Relaxed structures: AlSi2O6

One point defect at a time was put into AlSi2O6: Al vacancy; Al-on-Si antisite; H interstitial. The perfect cell has 36 atoms. Its lattice was held, and the atoms relaxed.

AlSi2O6 (C222), relaxed in r2SCAN:
{"group": "C222", "cell": {"a": 5.073, "b": 9.132, "c": 5.779}, "sites": [["Al", "2c", 0, 0.5, 0.5], ["O", "4g", 0, 0.2138, 0], ["O", "8l", 0.1896, 0.3895, 0.6775], ["Si", "4k", 0.25, 0.25, 0.8361]]}

A neutral Al vacancy in AlSi2O6 (C222), 36-atom cell, relaxed in r2SCAN:
{"group": "F222", "cell": {"a": 10.146, "b": 11.558, "c": 18.265}, "sites": [["Al", "4d", 0.25, 0.25, 0.75], ["Al", "8f", 0, 0.2492, 0.5], ["O", "8g", 0, 0, 0.1404], ["O", "8g", 0, 0, 0.35], ["O", "16k", 0.0892, 0.1601, 0.4407], ["O", "16k", 0.0977, 0.1623, 0.9462], ["O", "16k", 0.1538, 0.1623, 0.8055], ["O", "16k", 0.1685, 0.1662, 0.3043], ["O", "16k", 0.2483, 0.0027, 0.6075], ["Si", "16k", 0.1243, 0.0838, 0.8756], ["Si", "16k", 0.1261, 0.0802, 0.3722]]}

A neutral Al vacancy in AlSi2O6 (C222), 36-atom cell, relaxed in PBEsol:
{"group": "F222", "cell": {"a": 10.186, "b": 11.579, "c": 18.373}, "sites": [["Al", "4d", 0.25, 0.25, 0.75], ["Al", "8f", 0, 0.2497, 0.5], ["O", "8g", 0, 0, 0.1411], ["O", "8g", 0, 0, 0.3508], ["O", "16k", 0.0896, 0.1601, 0.4416], ["O", "16k", 0.0974, 0.162, 0.946], ["O", "16k", 0.154, 0.1622, 0.8053], ["O", "16k", 0.1677, 0.1677, 0.305], ["O", "16k", 0.2488, 0.0019, 0.6075], ["Si", "16k", 0.1243, 0.0838, 0.8754], ["Si", "16k", 0.1261, 0.0813, 0.3726]]}

A neutral Al-on-Si antisite in AlSi2O6 (C222), 36-atom cell, relaxed in r2SCAN:
36
Lattice="5.7792 0 -5.0729 5.7792 0 5.0729 0 -9.1324 5.0729" pbc="T T T"
O 6.016 -2.5 -2.429
Al 8.661 -0.001 -2.362
O 7.777 -0.963 -1.219
Si 6.778 -2.204 -1.056
O 7.586 -3.511 -0.613
O 5.907 -7.205 -0.006
O 5.666 -1.818 0.054
Al 8.637 -4.629 0.176
O 3.793 -3.519 0.849
O 9.77 -3.658 1.044
O 7.69 -5.675 1.169
Si 4.707 -2.283 1.268
Al 10.786 -2.283 1.268
Si 6.694 -6.908 1.376
O 9.77 -0.909 1.493
O 3.793 -1.048 1.688
O 7.513 -8.209 1.813
O 5.618 -6.52 2.522
O 5.666 -2.748 2.482
O 7.586 -1.056 3.149
O 3.766 -8.117 3.488
O 9.808 -8.107 3.488
Si 6.778 -2.362 3.593
Si 4.692 -6.849 3.805
Si 10.74 -6.849 3.805
O 7.777 -3.603 3.756
O 3.766 -5.582 4.121
O 9.808 -5.592 4.122
Al 8.661 -4.565 4.898
O 6.016 -2.067 4.965
O 5.618 -7.179 5.088
O 7.513 -5.49 5.796
Si 6.694 -6.791 6.233
O 7.69 -8.024 6.441
Al 8.637 -9.07 7.433
O 5.907 -6.494 7.616

A neutral Al-on-Si antisite in AlSi2O6 (C222), 36-atom cell, relaxed in PBEsol:
36
Lattice="5.7894 0 -5.0932 5.7894 0 5.0932 0 -9.1863 5.0932" pbc="T T T"
O 5.982 -2.528 -2.446
Al 8.68 -0.005 -2.412
O 7.783 -0.975 -1.283
Si 6.795 -2.229 -1.097
O 7.621 -3.544 -0.692
O 5.885 -7.265 -0.012
Al 8.651 -4.662 0.135
O 5.713 -1.845 0.053
O 3.83 -3.547 0.878
O 9.751 -3.681 1.037
O 7.685 -5.705 1.119
Si 4.744 -2.297 1.273
Al 10.754 -2.297 1.273
Si 6.71 -6.956 1.354
O 9.751 -0.913 1.509
O 3.83 -1.046 1.669
O 7.547 -8.261 1.761
O 5.659 -6.57 2.531
O 5.713 -2.748 2.494
O 7.621 -1.049 3.238
O 3.799 -8.167 3.523
O 9.8 -8.155 3.493
Si 6.795 -2.364 3.644
Si 4.727 -6.89 3.82
Si 10.724 -6.89 3.82
O 7.783 -3.618 3.83
O 3.799 -5.612 4.117
O 9.8 -5.624 4.147
Al 8.68 -4.588 4.959
O 5.982 -2.065 4.992
O 5.659 -7.209 5.109
O 7.547 -5.518 5.879
Si 6.71 -6.823 6.286
O 7.685 -8.074 6.521
Al 8.651 -9.117 7.504
O 5.885 -6.514 7.651

A neutral H interstitial in AlSi2O6 (C222), 36-atom cell, relaxed in r2SCAN:
37
Lattice="5.7792 0 -5.0729 5.7792 0 5.0729 0 -9.1324 5.0729" pbc="T T T"
O 5.865 -2.637 -2.542
Al 2.942 -0.04 -2.442
O 7.716 -1.009 -1.598
Si 6.805 -2.283 -1.268
O 7.716 -3.558 -0.939
O 5.696 -7.13 -0.002
O 5.865 -1.93 0.005
Al 8.68 -4.603 0.057
O 3.92 -3.492 0.877
O 7.584 -5.567 1.001
O 9.735 -3.614 1.019
Si 4.854 -2.246 1.232
Si 6.662 -6.849 1.268
Si 10.634 -2.32 1.304
O 7.584 -8.132 1.535
O 3.955 -0.952 1.518
O 9.7 -1.074 1.66
O 5.696 -6.569 2.538
O 5.729 -2.628 2.538
O 9.677 -8.013 3.392
O 7.546 -0.982 3.457
O 3.987 -8.253 3.652
Si 10.623 -6.776 3.743
Si 6.681 -2.283 3.805
Si 4.844 -6.922 3.866
O 9.766 -5.445 3.958
O 3.898 -5.685 4.217
O 7.546 -3.584 4.152
Al 8.721 -4.526 4.978
O 5.902 -7.207 5.068
O 5.729 -1.938 5.071
O 7.978 -5.76 6.032
Si 6.771 -6.849 6.341
H 8.541 -6.849 6.341
O 7.978 -7.939 6.65
Al 2.901 -9.095 7.552
O 5.902 -6.492 7.614

A neutral H interstitial in AlSi2O6 (C222), 36-atom cell, relaxed in PBEsol:
37
Lattice="5.7894 0 -5.0932 5.7894 0 5.0932 0 -9.1863 5.0932" pbc="T T T"
O 5.866 -2.651 -2.552
Al 2.949 -0.037 -2.46
O 7.722 -1.014 -1.6
Si 6.811 -2.297 -1.273
O 7.722 -3.579 -0.947
O 5.715 -7.182 0
Al 8.695 -4.626 0.049
O 5.866 -1.942 0.005
O 3.926 -3.523 0.897
O 7.607 -5.6 1
O 9.749 -3.629 1.013
Si 4.859 -2.265 1.244
Si 6.686 -6.89 1.273
Si 10.648 -2.329 1.303
O 7.607 -8.18 1.547
O 3.96 -0.964 1.533
O 9.716 -1.07 1.65
O 5.715 -6.598 2.547
O 5.748 -2.647 2.549
O 9.696 -8.074 3.421
O 7.57 -0.988 3.47
O 3.991 -8.292 3.655
Si 10.637 -6.824 3.767
Si 6.705 -2.297 3.82
Si 4.848 -6.955 3.873
O 9.78 -5.487 3.985
O 3.906 -5.705 4.219
O 7.57 -3.605 4.17
Al 8.739 -4.556 5.007
O 5.901 -7.251 5.087
O 5.748 -1.946 5.091
O 7.989 -5.796 6.063
Si 6.773 -6.89 6.367
H 8.555 -6.89 6.367
O 7.989 -7.984 6.671
Al 2.906 -9.154 7.591
O 5.901 -6.529 7.646
